Relaxed structures: In6Ga2Te7S

In In6Ga2Te7S, a fraction x of the Ga atoms was replaced by Al. Every composition used one cell of 16 atoms with 2 of these sites, and the atoms and the lattice relaxed.

In6Ga2Te7S (Amm2), relaxed in PBE (GPAW):
{"group": "Amm2", "cell": {"a": 6.935, "b": 12.005, "c": 12.063}, "sites": [["Ga", "4c", 0.249, 0, 0.4998], ["In", "4c", 0.2567, 0, 0.9948], ["In", "8f", 0.2551, 0.2467, 0.7477], ["S", "2b", 0.5, 0, 0.8404], ["Te", "2a", 0, 0, 0.3296], ["Te", "2a", 0, 0, 0.6711], ["Te", "2b", 0.5, 0, 0.1854], ["Te", "4d", 0, 0.1845, 0.9967], ["Te", "4e", 0.5, 0.1702, 0.5]]}

In6AlGaTe7S (Cm), relaxed in PBEsol (SIESTA):
{"group": "Cm", "cell": {"a": 11.825, "b": 11.716, "c": 6.853, "beta": 90.05}, "sites": [["Al", "2a", 0.0003, 0.5, 0.2333], ["Ga", "2a", 0.4988, 0, 0.7374], ["In", "2a", 0.4909, 0.5, 0.725], ["In", "2a", 0.4987, 0.5, 0.238], ["In", "4b", 0.2442, 0.2466, 0.7917], ["In", "4b", 0.2536, 0.2648, 0.3085], ["S", "2a", 0.3336, 0.5, 0.4736], ["Te", "2a", 0.1751, 0.5, 0.9851], ["Te", "2a", 0.1891, 0, 0.4867], ["Te", "2a", 0.3248, 0, 0.9879], ["Te", "4b", 0.0008, 0.3259, 0.4835], ["Te", "4b", 0.4958, 0.3101, 0.9828]]}

In6Al2Te7S (Amm2), relaxed in PBEsol (SIESTA):
{"group": "Amm2", "cell": {"a": 6.85, "b": 11.727, "c": 11.8}, "sites": [["Al", "4c", 0.2479, 0, 0.4992], ["In", "4c", 0.2567, 0, 0.9936], ["In", "8f", 0.2572, 0.2455, 0.7494], ["S", "2b", 0.5, 0, 0.833], ["Te", "2a", 0, 0, 0.3252], ["Te", "2a", 0, 0, 0.6747], ["Te", "2b", 0.5, 0, 0.1886], ["Te", "4d", 0, 0.1896, 0.9974], ["Te", "4e", 0.5, 0.1734, 0.5001]]}
